Relaxed structures: Si12CN15

A second C atom was put on N sites at different distances from the first, in C-doped Si3N4. All runs used one cell of 28 atoms, in which the atoms and the lattice relaxed.

Si12CN15 (Pm), spin-polarized, relaxed in PBEsol (VASP):
{"group": "Pm", "cell": {"a": 7.626, "b": 5.859, "c": 7.658, "beta": 119.73}, "sites": [["C", "1a", 0.6685, 0, 0.9716], ["N", "1a", 0.0303, 0, 0.7018], ["N", "1a", 0.2989, 0, 0.3297], ["N", "1a", 0.6664, 0, 0.3383], ["N", "1b", 0.0307, 0.5, 0.7032], ["N", "1b", 0.2998, 0.5, 0.3281], ["N", "1b", 0.6673, 0.5, 0.3314], ["N", "1b", 0.6706, 0.5, 0.968], ["N", "2c", 0.331, 0.2539, 0.6644], ["N", "2c", 0.332, 0.2493, 0.03], ["N", "2c", 0.6986, 0.2521, 0.6665], ["N", "2c", 0.9716, 0.2516, 0.3039], ["Si", "1a", 0.4075, 0, 0.1754], ["Si", "1a", 0.7676, 0, 0.5962], ["Si", "1a", 0.8291, 0, 0.242], ["Si", "1b", 0.4076, 0.5, 0.1735], ["Si", "1b", 0.7686, 0.5, 0.5909], ["Si", "1b", 0.8255, 0.5, 0.2283], ["Si", "2c", 0.1743, 0.2503, 0.7684], ["Si", "2c", 0.232, 0.2509, 0.4059], ["Si", "2c", 0.5913, 0.2558, 0.8217]]}

Si6CN7 (Pm), close pair, spin-polarized, relaxed in PBEsol (VASP):
{"group": "Pm", "cell": {"a": 7.688, "b": 5.849, "c": 7.695, "beta": 119.48}, "sites": [["C", "1a", 0.666, 0, 0.3347], ["C", "1a", 0.6746, 0, 0.9668], ["N", "1a", 0.0348, 0, 0.7099], ["N", "1a", 0.2915, 0, 0.328], ["N", "1b", 0.0297, 0.5, 0.6995], ["N", "1b", 0.3053, 0.5, 0.3338], ["N", "1b", 0.6663, 0.5, 0.968], ["N", "1b", 0.6671, 0.5, 0.331], ["N", "2c", 0.3265, 0.2522, 0.0292], ["N", "2c", 0.3307, 0.2537, 0.6652], ["N", "2c", 0.701, 0.2539, 0.6697], ["N", "2c", 0.9738, 0.2552, 0.3015], ["Si", "1a", 0.3963, 0, 0.1713], ["Si", "1a", 0.7744, 0, 0.6046], ["Si", "1a", 0.8361, 0, 0.234], ["Si", "1b", 0.4065, 0.5, 0.1744], ["Si", "1b", 0.7704, 0.5, 0.5919], ["Si", "1b", 0.8254, 0.5, 0.2265], ["Si", "2c", 0.1747, 0.2511, 0.7694], ["Si", "2c", 0.232, 0.252, 0.4077], ["Si", "2c", 0.5891, 0.2565, 0.8201]]}

Si6CN7 (Pm), middle pair, spin-polarized, relaxed in PBEsol (VASP):
{"group": "Pm", "cell": {"a": 7.697, "b": 5.832, "c": 7.726, "beta": 119.71}, "sites": [["C", "1a", 0.664, 0, 0.972], ["C", "1b", 0.6674, 0.5, 0.3318], ["N", "1a", 0.0301, 0, 0.6972], ["N", "1a", 0.3036, 0, 0.3339], ["N", "1a", 0.6666, 0, 0.3381], ["N", "1b", 0.0358, 0.5, 0.7106], ["N", "1b", 0.2922, 0.5, 0.3257], ["N", "1b", 0.6731, 0.5, 0.9627], ["N", "2c", 0.327, 0.2468, 0.0287], ["N", "2c", 0.3309, 0.2537, 0.6642], ["N", "2c", 0.7023, 0.2493, 0.6716], ["N", "2c", 0.973, 0.249, 0.3004], ["Si", "1a", 0.4052, 0, 0.1755], ["Si", "1a", 0.7704, 0, 0.5984], ["Si", "1a", 0.8288, 0, 0.239], ["Si", "1b", 0.397, 0.5, 0.1705], ["Si", "1b", 0.7761, 0.5, 0.6018], ["Si", "1b", 0.8286, 0.5, 0.221], ["Si", "2c", 0.1759, 0.2495, 0.7687], ["Si", "2c", 0.2316, 0.2501, 0.407], ["Si", "2c", 0.59, 0.2545, 0.8203]]}

Si6CN7 (Pm), far pair, spin-polarized, relaxed in PBEsol (VASP):
{"group": "Pm", "cell": {"a": 7.658, "b": 5.895, "c": 7.665, "beta": 119.52}, "sites": [["C", "1a", 0.2991, 0, 0.9704], ["C", "1b", 0.0279, 0.5, 0.33], ["N", "1a", 0.0336, 0, 0.3293], ["N", "1a", 0.6724, 0, 0.7016], ["N", "1a", 0.6743, 0, 0.3375], ["N", "1b", 0.2944, 0.5, 0.9675], ["N", "1b", 0.6593, 0.5, 0.3312], ["N", "1b", 0.6715, 0.5, 0.7034], ["N", "2c", 0.3354, 0.2497, 0.6673], ["N", "2c", 0.3366, 0.2493, 0.3056], ["N", "2c", 0.6955, 0.2477, 0.0287], ["N", "2c", 0.9668, 0.2531, 0.6642], ["Si", "1a", 0.4168, 0, 0.2414], ["Si", "1a", 0.7729, 0, 0.1757], ["Si", "1a", 0.8288, 0, 0.5947], ["Si", "1b", 0.4008, 0.5, 0.2288], ["Si", "1b", 0.7572, 0.5, 0.1702], ["Si", "1b", 0.8202, 0.5, 0.5891], ["Si", "2c", 0.1787, 0.2449, 0.4087], ["Si", "2c", 0.2282, 0.2557, 0.8214], ["Si", "2c", 0.5941, 0.2493, 0.7687]]}
